Relaxed structures: LaInSb

Hydrostatic pressure was applied to LaInSb. The atoms and the lattice relaxed at each pressure.

LaInSb (I41md), at 0.5 GPa, relaxed in PBE (VASP):
{"group": "I4_1md", "cell": {"a": 4.334, "c": 19.96}, "sites": [["In", "4a", 0, 0, 0.17], ["La", "4a", 0, 0, 0.758], ["Sb", "4a", 0, 0, 0.322]]}

LaInSb (I41md), at 1 GPa, relaxed in PBE (VASP):
{"group": "I4_1md", "cell": {"a": 4.322, "c": 19.866}, "sites": [["In", "4a", 0, 0, 0.1701], ["La", "4a", 0, 0, 0.7577], ["Sb", "4a", 0, 0, 0.3223]]}

LaInSb (I41md), at 1.5 GPa, relaxed in PBE (VASP):
{"group": "I4_1md", "cell": {"a": 4.31, "c": 19.779}, "sites": [["In", "4a", 0, 0, 0.1701], ["La", "4a", 0, 0, 0.7574], ["Sb", "4a", 0, 0, 0.3225]]}

LaInSb (I41md), at 2 GPa, relaxed in PBE (VASP):
{"group": "I4_1md", "cell": {"a": 4.299, "c": 19.697}, "sites": [["In", "4a", 0, 0, 0.1702], ["La", "4a", 0, 0, 0.7572], ["Sb", "4a", 0, 0, 0.3226]]}
